Relaxed structures: Sn5GeSi4

In Sn5GeSi4, every Si atom was replaced by C or Pb. Each began in the structure of Sn5GeSi4, and the atoms and the lattice relaxed within its symmetry.

Sn5GeSi4 (Imm2), relaxed in PBE (SIESTA):
{"group": "Imm2", "cell": {"a": 4.336, "b": 21.566, "c": 6.127}, "sites": [["Ge", "2a", 0, 0, 0.4651], ["Si", "4d", 0, 0.0972, 0.2551], ["Si", "4d", 0, 0.2965, 0.2571], ["Sn", "2b", 0, 0.5, 0.223], ["Sn", "4d", 0, 0.1969, 0.5097], ["Sn", "4d", 0, 0.3953, 0.509]]}

Sn5GeC4 (Imm2), relaxed in PBE (SIESTA):
{"group": "Imm2", "cell": {"a": 3.74, "b": 18.762, "c": 5.431}, "sites": [["C", "4d", 0, 0.1031, 0.2554], ["C", "4d", 0, 0.2912, 0.2612], ["Ge", "2a", 0, 0, 0.398], ["Sn", "2b", 0, 0.5, 0.2223], ["Sn", "4d", 0, 0.1976, 0.5227], ["Sn", "4d", 0, 0.3828, 0.5255]]}

Sn5GePb4 (Imm2), relaxed in PBE (SIESTA):
{"group": "Imm2", "cell": {"a": 4.782, "b": 23.92, "c": 6.779}, "sites": [["Ge", "2a", 0, 0, 0.5114], ["Pb", "4d", 0, 0.093, 0.2557], ["Pb", "4d", 0, 0.301, 0.2567], ["Sn", "2b", 0, 0.5, 0.2265], ["Sn", "4d", 0, 0.1972, 0.4976], ["Sn", "4d", 0, 0.4053, 0.496]]}
